Relaxed structures: Rb3TaTe4

In Rb3TaTe4, every Ta atom was replaced by Nb or Sb. Each began in the structure of Rb3TaTe4, and the atoms and the lattice relaxed within its symmetry.

Rb3TaTe4 (I-43m), unstable to distortion according to a learned potential, relaxed in BEEF-vdW (VASP):
{"group": "I-43m", "cell": {"a": 9.005}, "sites": [["Rb", "6b", 0, 0, 0.5], ["Ta", "2a", 0, 0, 0], ["Te", "8c", 0.1701, 0.1701, 0.8299]]}

Rb3NbTe4 (I-43m), unstable to distortion according to a learned potential, relaxed in PBEsol (VASP):
{"group": "I-43m", "cell": {"a": 8.702}, "sites": [["Nb", "2a", 0, 0, 0], ["Rb", "6b", 0, 0, 0.5], ["Te", "8c", 0.1738, 0.1738, 0.8262]]}

Rb3NbTe4 (I-43m), unstable to distortion according to a learned potential, relaxed in r2SCAN (VASP):
{"group": "I-43m", "cell": {"a": 8.866}, "sites": [["Nb", "2a", 0, 0, 0], ["Rb", "6b", 0, 0, 0.5], ["Te", "8c", 0.1714, 0.1714, 0.8286]]}

Rb3NbTe4 (I-43m), unstable to distortion according to a learned potential, relaxed in BEEF-vdW (VASP):
{"group": "I-43m", "cell": {"a": 8.996}, "sites": [["Nb", "2a", 0, 0, 0], ["Rb", "6b", 0, 0, 0.5], ["Te", "8c", 0.1705, 0.1705, 0.8295]]}

Rb3SbTe4 (I-43m), relaxed in PBEsol (VASP):
{"group": "I-43m", "cell": {"a": 8.678}, "sites": [["Rb", "6b", 0, 0, 0.5], ["Sb", "2a", 0, 0, 0], ["Te", "8c", 0.1832, 0.1832, 0.8168]]}

Rb3SbTe4 (I-43m), relaxed in r2SCAN (VASP):
{"group": "I-43m", "cell": {"a": 8.859}, "sites": [["Rb", "6b", 0, 0, 0.5], ["Sb", "2a", 0, 0, 0], ["Te", "8c", 0.1793, 0.1793, 0.8207]]}

Rb3SbTe4 (I-43m), relaxed in BEEF-vdW (VASP):
{"group": "I-43m", "cell": {"a": 9.01}, "sites": [["Rb", "6b", 0, 0, 0.5], ["Sb", "2a", 0, 0, 0], ["Te", "8c", 0.1789, 0.1789, 0.8211]]}
